Relaxed structures: MnO

Biaxial strain was applied to MnO in the (0001) plane. Positive strain is tensile. The atoms and the rest of the lattice relaxed, so that the only stress is the imposed one.

MnO (R-3m), -1% biaxial strain in the (0001) plane, spin-polarized, relaxed in PBE (Quantum ESPRESSO):
{"group": "R-3m", "cell": {"a": 3.153, "c": 7.534}, "sites": [["Mn", "3a", 0, 0, 0], ["O", "3b", 0, 0, 0.5]]}

MnO (R-3m), -2% biaxial strain in the (0001) plane, spin-polarized, relaxed in PBE (Quantum ESPRESSO):
{"group": "R-3m", "cell": {"a": 3.121, "c": 7.615}, "sites": [["Mn", "3a", 0, 0, 0], ["O", "3b", 0, 0, 0.5]]}

MnO (R-3m), -3% biaxial strain in the (0001) plane, spin-polarized, relaxed in PBE (Quantum ESPRESSO):
{"group": "R-3m", "cell": {"a": 3.089, "c": 7.698}, "sites": [["Mn", "3a", 0, 0, 0], ["O", "3b", 0, 0, 0.5]]}

MnO (R-3m), -3% biaxial strain in the (0001) plane, other dimensions held, spin-polarized, relaxed in PBE (Quantum ESPRESSO):
{"group": "R-3m", "cell": {"a": 3.089, "c": 7.456}, "sites": [["Mn", "3a", 0, 0, 0], ["O", "3b", 0, 0, 0.5]]}
